Orthorhombic VPd2 from first principles

This crystal was derived from VAu2 (Cmcm) by replacing Au by Cu, then replacing Cu by Pd.

How was it computed?
The geometry is from PBEsol (our DFT code, 420 eV cutoff) under symmetry constraints. Single-point runs followed with v2-sregTM (VASP). Values from the hybrid HSE06 (our DFT code) and the machine-learned potential MACE-MPA-0 follow a separate relaxation.

Computing times, on virtual CPUs of a shared AMD EPYC server
Method | k-points | One run
PBEsol (our DFT code) | 10×10×9 | 1.9 min on 1 CPU
v2-sregTM (VASP) | 10×10×9 | not given
r2SCAN (our DFT code) | 10×10×9 | 1.8 min on 1 CPU
HSE06 (our DFT code) | 8×8×7 | 60 s on 12 CPUs
MACE-MPA-0 | n/a | under 1 s on 1 CPU
PBEsol+DMFT (w2dynamics) | 10×10×10 | not given
One run is the wall time to compute the 6-atom cell from scratch, at fixed geometry with those k-points, plus any analysis of its bands, orbitals and charges, which differs between methods. DMFT's k-points and times are for primitive cells, which can have fewer atoms, and one run covers its bands and all the iterations of its loop.

HSE06 tends to make a metal's bands too wide and its moments too large, so a GGA is often nearer to measurement. v2-sregTM is a simplified and regularised form of Tao and Mo's meta-GGA. The density of states is a broadened average over interpolated bands, and can be 20% or more from the value at the Fermi level itself. Bulk VPd2 was computed with parallel spins. At its relaxed geometry under PBEsol, one antiparallel start ends within 15 meV per magnetic atom, so the true order is left open.

What does the calculation predict?
Property | PBEsol | HSE06 | MACE-MPA-0 | v2-sregTM
Formation energy (eV/atom) | −0.271 | n/a | −0.236 | n/a
Spin moment per atom (μB) | 0.20 | 0.79 | n/a | 0.23
Volume per atom (Å³) | 13.97 | n/a | 14.75 | n/a
Bulk modulus (GPa) | 213 | n/a | 157 | n/a
Density of states at E_F (states/eV per atom) | 0.79 | 0.45 | n/a | 0.66
Shear modulus (GPa) | 71 | n/a | 55 | n/a

It has no band gap in PBEsol, and the states at the Fermi level are mainly V d and Pd d. It has none in HSE06 either. LDA in the program VASP disagrees on the density of states at E_F, giving 1.04 states/eV per atom. Dynamical mean-field theory (PBEsol+DMFT in w2dynamics; U = 5.1 eV and J = 0.7 eV on Pd d; U = 4.9 eV and J = 0.64 eV on V d) describes the paramagnet at 600 K. Such results depend on U and J. The paramagnet is a metal whose quasiparticles are damped, so its mass enhancement is rough. It has a mass enhancement of 1.8 and unscreened d moments of up to 0.9 μB.

What is known of its stability?
At 0 K, PBEsol finds no imaginary vibration at the zone centre, though HSE06 finds it unstable, with imaginary vibration at the zone centre (down to 276i cm⁻¹).

Where are the atoms?
The crystal is orthorhombic, Cmcm (No. 63), with a = 8.173 Å, b = 4.643 Å, c = 4.416 Å. Its sites are V 4c (0, 0.192, 3/4); Pd 8g (0.163, 0.317, 1/4).